Relaxed structures: GeSi3

One point defect at a time was put into GeSi3: Si vacancy (next to 1 Ge and 3 Si); Si-on-Ge antisite; Si interstitial. The perfect cell has 32 atoms. Its lattice was held, and the atoms relaxed.

A neutral Si vacancy (next to 1 Ge and 3 Si) in GeSi3 (Cmcm), 32-atom cell, relaxed in PBEsol (GPAW):
31
Lattice="0 0 7.7849 7.7762 0 3.8924 0 10.9799 -3.8924" pbc="T T T"
Si 1.928 6.145 -0.973
Si 5.761 10.497 0.866
Ge 3.932 3.338 1.05
Si 1.941 4.773 0.981
Si 3.908 9.009 0.966
Ge 7.702 8.99 0.953
Si 1.949 10.314 0.974
Si 2.058 0.668 2.919
Si 4.212 1.752 2.919
Ge 0.038 2.065 2.919
Si 1.906 6.152 2.919
Si 5.859 6.161 2.919
Ge 3.905 7.576 2.919
Si 7.754 7.556 2.919
Ge 3.932 3.338 4.789
Si 7.757 3.42 4.838
Si 1.941 4.773 4.858
Si 5.854 4.812 4.871
Si 3.908 9.009 4.873
Ge 7.702 8.99 4.886
Si 1.949 10.314 4.865
Si 5.761 10.497 4.972
Si 1.919 0.672 6.812
Si 5.801 0.681 6.812
Si 3.872 2.055 6.812
Si 5.841 6.165 6.812
Si 7.76 7.537 6.812
Ge 3.882 7.576 6.812
Si 7.757 3.42 8.786
Si 5.854 4.812 8.752
Ge 7.593 1.939 10.704

A neutral Si-on-Ge antisite in GeSi3 (Cmcm), 32-atom cell, relaxed in PBEsol (GPAW):
{"group": "Fmm2", "cell": {"a": 7.785, "b": 15.552, "c": 21.96}, "sites": [["Ge", "4a", 0, 0, 0.2812], ["Ge", "8b", 0.25, 0.25, 0.2188], ["Ge", "8c", 0, 0.25, 0.0312], ["Ge", "8d", 0.2499, 0, 0.4688], ["Si", "4a", 0, 0, 0.0327], ["Si", "4a", 0, 0, 0.5328], ["Si", "4a", 0, 0, 0.7811], ["Si", "8b", 0.25, 0.25, 0.467], ["Si", "8c", 0, 0.1232, 0.0948], ["Si", "8c", 0, 0.1235, 0.5945], ["Si", "8c", 0, 0.1245, 0.8435], ["Si", "8c", 0, 0.1268, 0.3445], ["Si", "8c", 0, 0.2495, 0.7827], ["Si", "8d", 0.2466, 0, 0.7183], ["Si", "16e", 0.2495, 0.1262, 0.9052], ["Si", "16e", 0.2495, 0.1232, 0.6558]]}

A neutral Si interstitial in GeSi3 (Cmcm), 32-atom cell, relaxed in PBEsol (GPAW):
{"group": "Fmm2", "cell": {"a": 7.785, "b": 15.552, "c": 21.96}, "sites": [["Ge", "4a", 0, 0, 0.2206], ["Ge", "4a", 0, 0, 0.7186], ["Ge", "8b", 0.25, 0.25, 0.2848], ["Ge", "8c", 0, 0.2441, 0.9762], ["Ge", "8d", 0.2483, 0, 0.0356], ["Si", "4a", 0, 0, 0.3513], ["Si", "4a", 0, 0, 0.4725], ["Si", "4a", 0, 0, 0.9715], ["Si", "8b", 0.25, 0.25, 0.0389], ["Si", "8c", 0, 0.1219, 0.9098], ["Si", "8c", 0, 0.1281, 0.1589], ["Si", "8c", 0, 0.1286, 0.6587], ["Si", "8c", 0, 0.13, 0.4129], ["Si", "8c", 0, 0.2499, 0.7212], ["Si", "8d", 0.2435, 0, 0.7857], ["Si", "16e", 0.2488, 0.1247, 0.8494], ["Si", "16e", 0.2496, 0.1263, 0.599]]}
